Trigonal Mg3SeO6 from first principles

Mg3SeO6 was modelled from Mg3TeO6 (R-3) by replacing Te by Se.

How was it computed?
We optimised the atoms and lattice with plane-wave PBEsol in our DFT code, keeping the symmetry. We then ran the hybrid HSE06@PBE (GPAW) on the result. For comparison we relaxed it with the machine-learned potential MACE-MPA-0 and r2SCAN+rVV10 (our DFT code).

Computing times, on virtual CPUs of a shared Intel Xeon (Granite Rapids) server
Method | k-points | One run
PBEsol (our DFT code) | 4×4×4 | 43 s on 1 CPU
r2SCAN+rVV10 (our DFT code) | 4×4×4 | 81 s on 2 CPUs
HSE06@PBE (GPAW) | 2×2×2 | not given
MACE-MPA-0 | n/a | 1 s on 1 CPU
One run is the wall time to compute the 20-atom cell from scratch, at fixed geometry with those k-points, plus any analysis of its bands, orbitals and charges, which differs between methods.

What does the calculation predict?
Property | PBEsol | HSE06@PBE | MACE-MPA-0 | r2SCAN+rVV10
Band gap (eV) | 2.57 | 4.43 | n/a | 3.39
Formation energy (eV/atom) | −2.010 | n/a | −2.087 | −2.178
Volume per atom (Å³) | 10.26 | n/a | 10.63 | 10.10
Bulk modulus (GPa) | 139 | n/a | 133 | n/a
Harmonic-mean electron mass (m_e) | 0.500 | n/a | n/a | n/a
Shear modulus (GPa) | 82 | n/a | 75 | n/a

In PBEsol the gap is indirect; the valence edge is mainly O p; the conduction edge is mainly O p, Se s and O s.

What is known of its stability?
At 0 K, PBEsol finds no imaginary vibration at the zone centre.

Where are the atoms?
data_Mg3SeO6
_symmetry_space_group_name_H-M 'R-3'
_symmetry_Int_Tables_number 148
_cell_length_a 8.398
_cell_length_b 8.398
_cell_length_c 10.078
_cell_angle_alpha 90
_cell_angle_beta 90
_cell_angle_gamma 120
loop_
_atom_site_label
_atom_site_fract_x
_atom_site_fract_y
_atom_site_fract_z
O1 0.0286 0.1831 0.391
O2 0.1942 0.1645 0.0976
Mg1 0.4012 0.11 0.0418
Se1 0 0 0
Se2 0 0 0.5

Mg has 6 O at 2.03 to 2.23 Å; Se has 6 O at 1.81 Å.